Relaxed structures: BaHfO2F2

Hydrostatic pressure was applied to BaHfO2F2. The atoms and the lattice relaxed at each pressure.

BaHfO2F2 (R3m), at 1.5 GPa, relaxed in PBE (ABINIT):
{"group": "R3m", "cell": {"a": 3.866, "c": 20.435}, "sites": [["Ba", "3a", 0, 0, 0.7455], ["F", "3a", 0, 0, 0.1503], ["F", "3a", 0, 0, 0.8878], ["Hf", "3a", 0, 0, 0.2593], ["O", "3a", 0, 0, 0.3541], ["O", "3a", 0, 0, 0.603]]}

BaHfO2F2 (R3m), at 3 GPa, relaxed in PBE (ABINIT):
{"group": "R3m", "cell": {"a": 3.85, "c": 20.357}, "sites": [["Ba", "3a", 0, 0, 0.7458], ["F", "3a", 0, 0, 0.1502], ["F", "3a", 0, 0, 0.8873], ["Hf", "3a", 0, 0, 0.2593], ["O", "3a", 0, 0, 0.3543], ["O", "3a", 0, 0, 0.603]]}

BaHfO2F2 (R3m), at 4.5 GPa, relaxed in PBE (ABINIT):
{"group": "R3m", "cell": {"a": 3.835, "c": 20.285}, "sites": [["Ba", "3a", 0, 0, 0.2541], ["F", "3a", 0, 0, 0.113], ["F", "3a", 0, 0, 0.8498], ["Hf", "3a", 0, 0, 0.7408], ["O", "3a", 0, 0, 0.3969], ["O", "3a", 0, 0, 0.6455]]}
